Crystal record: Mg3Au4Al (P4/mmm)

Mg3Au4Al was built from Mg3Rh4Al (P4/mmm) by replacing Rh by Au.

r2SCAN: meta-GGA DFT (our DFT code), gave the structure
PBEsol: plane-wave DFT (our DFT code), relaxed for itself
PET-OMat-S: machine-learned potential, relaxed for itself

Computing times, on virtual CPUs of a shared AMD EPYC server
Method | k-points | One run
r2SCAN (our DFT code) | 12×12×3 | 60 s on 1 CPU
PBEsol (our DFT code) | 12×12×3 | 36 s on 1 CPU
mBEEF (VASP) | 12×12×3 | not given
r2SCAN+D3(BJ)-ATM+SOC (our DFT code) | 12×12×3 | 1.7 min on 4 CPUs
HSE06 (our DFT code) | 10×10×3 | 42 s on 6 CPUs
PET-OMat-S | n/a | under 1 s on 1 CPU
One run is the wall time to compute the 8-atom cell from scratch, at fixed geometry with those k-points, plus any analysis of its bands, orbitals and charges, which differs between methods.

The resistivity is only the part that phonons cause in a perfect, ordered crystal, by the Boltzmann equation with harmonic phonons and no thermal expansion. In tests, half of 74 compounds measured 1.1 to 2 times r2SCAN's value, or 1.2 to 2.1 times PBEsol's, in part from their defects. A quarter measured more, carbides often several times as much, and a few about a third less than was computed. Spin-orbit coupling is left out, and can matter with Au: in tests with Ta, W, Re, Ir and Pt, leaving it out put the resistivity 4 to 36% low. The mean over directions is the inverse of the mean conductivity, and is near a polycrystal's value.

The crystal is tetragonal (P4/mmm). Its primitive cell in extended XYZ format, in Å:
8
Lattice="3.2125 0 0 0 3.2125 0 0 0 13.2561" pbc="T T T"
Mg 0 0 0
Mg 0 0 3.351
Mg 0 0 9.905
Al 0 0 6.628
Au 1.606 1.606 1.679
Au 1.606 1.606 11.577
Au 1.606 1.606 5.105
Au 1.606 1.606 8.151

Formation energy (eV/atom): r2SCAN gives −0.538, PBEsol gives −0.542, PET-OMat-S gives −0.551
Volume per atom (Å³): r2SCAN gives 17.10, PBEsol gives 16.92, PET-OMat-S gives 17.65
Resistivity from phonons at 300 K (mean over directions), in μΩ cm: r2SCAN gives 9.16, PBEsol gives 8.76
Bulk modulus (GPa): PBEsol gives 102, PET-OMat-S gives 86

It has no band gap in r2SCAN. It has none in HSE06 either. mBEEF in the program VASP disagrees on the formation energy, giving −0.695 eV/atom.

At 0 K, r2SCAN finds no imaginary vibration in a supercell of 256 atoms.